Ag3Cu2NiBi2 (R3m)

This crystal was derived from Ag3Cu2NiSn2 (R3m; itself made from Cu3Sn by substitution) by replacing Sn by Bi.

Structure relaxed by r2SCAN in the program VASP. Relaxed separately: PBEsol (VASP) and the machine-learned potential SevenNet-l3i5.

Computing times, on virtual CPUs of a shared Intel Xeon server
Method | k-points | One run
r2SCAN (VASP) | 11×11×11 | 3.6 min on 16 CPUs
PBEsol (VASP) | 11×11×11 | 2 min on 6 CPUs
r2SCAN (VASP, second run) | 11×11×11 | 6.9 min on 8 CPUs
SevenNet-l3i5 | n/a | under 1 s on 1 CPU
One run is the wall time to compute the 8-atom cell from scratch, at fixed geometry with those k-points, plus any analysis of its bands, orbitals and charges, which differs between methods.

A machine-learned potential finds that this structure, once disturbed, distorts and gains at least 107 meV per atom. The properties listed below are for a state with no moment on Ni. The density of states is a broadened average over interpolated bands, and can be 20% or more from the value at the Fermi level itself.

data_Ag3Cu2NiBi2
_symmetry_space_group_name_H-M 'R3m'
_symmetry_Int_Tables_number 160
_cell_length_a 4.633
_cell_length_b 4.633
_cell_length_c 23.225
_cell_angle_alpha 90
_cell_angle_beta 90
_cell_angle_gamma 120
loop_
_atom_site_label
_atom_site_fract_x
_atom_site_fract_y
_atom_site_fract_z
Ni1 0 0 0.3684
Cu1 0 0 0.7451
Cu2 0 0 0.1353
Ag1 0 0 0.2517
Ag2 0 0 0.6233
Ag3 0 0 0.8775
Bi1 0 0 0.0158
Bi2 0 0 0.4829

Property | Method and value
Formation energy (eV/atom) | r2SCAN gives 0.253, PBEsol gives 0.203, SevenNet-l3i5 gives 0.165
Volume per atom (Å³) | r2SCAN gives 17.99, PBEsol gives 17.39, SevenNet-l3i5 gives 18.56
Density of states at E_F (states/eV per atom) | r2SCAN gives 0.31, PBEsol gives 0.32

It has no band gap in r2SCAN.

At 0 K, SevenNet-l3i5 finds it unstable, with imaginary vibration at the zone centre (down to 29i cm⁻¹). In r2SCAN it is unstable against its elements.